Relaxed structures: SnS2

Shear strain was applied to SnS2 between [001] and [110]. The strain is the decrease of the right angle between them, in hundredths of a radian. Only the atoms relaxed in the strained cells.

SnS2 (Fd-3m), +1.8% shear strain between [001] and [110], relaxed in r2SCAN:
{"group": "C2/m", "cell": {"a": 12.673, "b": 7.379, "c": 7.38, "beta": 124.58}, "sites": [["S", "4i", 0.2463, 0, 0.7395], ["S", "4i", 0.2477, 0, 0.253], ["S", "8j", 0.003, 0.2439, 0.2537], ["Sn", "2a", 0, 0, 0], ["Sn", "2c", 0, 0, 0.5], ["Sn", "4f", 0.25, 0.25, 0.5]]}

SnS2 (Fd-3m), +1.8% shear strain between [001] and [110], relaxed in PBEsol:
{"group": "C2/m", "cell": {"a": 12.58, "b": 7.325, "c": 7.325, "beta": 124.58}, "sites": [["S", "4i", 0.2476, 0, 0.7436], ["S", "4i", 0.249, 0, 0.2517], ["S", "8j", 0.0017, 0.2467, 0.2524], ["Sn", "2a", 0, 0, 0], ["Sn", "2c", 0, 0, 0.5], ["Sn", "4f", 0.25, 0.25, 0.5]]}

SnS2 (Fd-3m), +3.6% shear strain between [001] and [110], relaxed in r2SCAN:
{"group": "C2/m", "cell": {"a": 12.565, "b": 7.379, "c": 7.381, "beta": 123.88}, "sites": [["S", "4i", 0.2457, 0, 0.7382], ["S", "4i", 0.2484, 0, 0.253], ["S", "8j", 0.003, 0.2439, 0.2543], ["Sn", "2a", 0, 0, 0], ["Sn", "2c", 0, 0, 0.5], ["Sn", "4f", 0.25, 0.25, 0.5]]}

SnS2 (Fd-3m), +5.4% shear strain between [001] and [110], relaxed in r2SCAN:
{"group": "C2/m", "cell": {"a": 12.457, "b": 7.379, "c": 7.382, "beta": 123.19}, "sites": [["S", "4i", 0.245, 0, 0.7368], ["S", "4i", 0.2491, 0, 0.2531], ["S", "8j", 0.003, 0.2439, 0.255], ["Sn", "2a", 0, 0, 0], ["Sn", "2c", 0, 0, 0.5], ["Sn", "4f", 0.25, 0.25, 0.5]]}

SnS2 (Fd-3m), +5.4% shear strain between [001] and [110], relaxed in PBEsol:
{"group": "C2/m", "cell": {"a": 12.365, "b": 7.325, "c": 7.328, "beta": 123.19}, "sites": [["S", "4i", 0.2463, 0, 0.7409], ["S", "4i", 0.2495, 0.5, 0.7482], ["S", "8j", 0.0016, 0.2467, 0.2538], ["Sn", "2a", 0, 0, 0], ["Sn", "2c", 0, 0, 0.5], ["Sn", "4f", 0.25, 0.25, 0.5]]}

SnS2 (Fd-3m), +5.4% shear strain between [001] and [110], relaxed in r2SCAN+D3(BJ):
{"group": "C2/m", "cell": {"a": 12.36, "b": 7.322, "c": 7.325, "beta": 123.19}, "sites": [["S", "4i", 0.2461, 0, 0.74], ["S", "4i", 0.2499, 0.5, 0.748], ["S", "8j", 0.002, 0.246, 0.2539], ["Sn", "2a", 0, 0, 0], ["Sn", "2c", 0, 0, 0.5], ["Sn", "4f", 0.25, 0.25, 0.5]]}
